Relaxed structures: UFe4Sn2

Films of UFe4Sn2 with (100) faces were cut to different thicknesses. Each has the bulk's composition, and bare surfaces. Indices refer to the conventional cell of the ordered crystal (P42/mnm). The in-plane lattice was held at the bulk's, and all atoms relaxed.

UFe4Sn2 (P42/mnm), spin-polarized, relaxed in PBEsol (doubtful):
{"group": "P4_2/mnm", "cell": {"a": 7.096, "c": 4.447}, "sites": [["Fe", "8i", 0.1067, 0.6249, 0.5], ["Sn", "4g", 0.2037, 0.7963, 0], ["U", "2b", 0, 0, 0.5]]}

The (100) surface of UFe4Sn2 (P42/mnm), 3.5 Å film, spin-polarized, relaxed in PBEsol:
7
Lattice="4.4474 0 0 0 7.0955 0 0 0 15.893" pbc="T T F"
Sn 0 1.822 6.277
Fe 0 4.349 7.158
Fe 2.224 2.036 7.763
U 2.224 0 7.947
Fe 2.224 5.059 8.13
Fe 0 2.746 8.735
Sn 0 5.273 9.616

The (100) surface of UFe4Sn2 (P42/mnm), 7.1 Å film, spin-polarized, relaxed in PBEsol:
14
Lattice="4.4474 0 0 0 7.0955 0 0 0 19.442" pbc="T T F"
Sn 0 1.879 6.121
Fe 0 4.308 7.112
Fe 2.224 1.928 7.446
U 2.224 6.961 7.391
Fe 2.224 5.045 8.066
Fe 0 2.772 8.747
Sn 0 5.49 9.469
Sn 2.224 1.942 9.973
Fe 2.224 6.32 10.695
Fe 0 1.497 11.376
Fe 0 5.476 11.996
U 0 3.413 12.051
Fe 2.224 0.76 12.33
Sn 2.224 5.427 13.321

The (100) surface of UFe4Sn2 (P42/mnm), 10.6 Å film, spin-polarized, relaxed in PBEsol (doubtful):
21
Lattice="4.4474 0 0 0 7.0955 0 0 0 22.991" pbc="T T F"
Sn 0 1.967 6.287
Fe 0 4.303 7.311
U 2.224 0.126 7.543
Fe 2.224 2.236 7.551
Fe 2.224 5.227 8.102
Fe 0 3.1 9.36
Sn 0 5.804 9.403
Sn 2.224 1.991 10.055
Fe 2.224 6.413 10.617
Fe 0 0.908 10.845
U 0 3.548 11.495
Fe 0 6.188 12.146
Fe 2.224 0.682 12.374
Sn 2.224 5.104 12.936
Sn 0 1.291 13.588
Fe 0 3.995 13.631
Fe 2.224 1.869 14.889
Fe 2.224 4.86 15.44
U 2.224 6.969 15.448
Fe 0 2.792 15.68
Sn 0 5.129 16.704
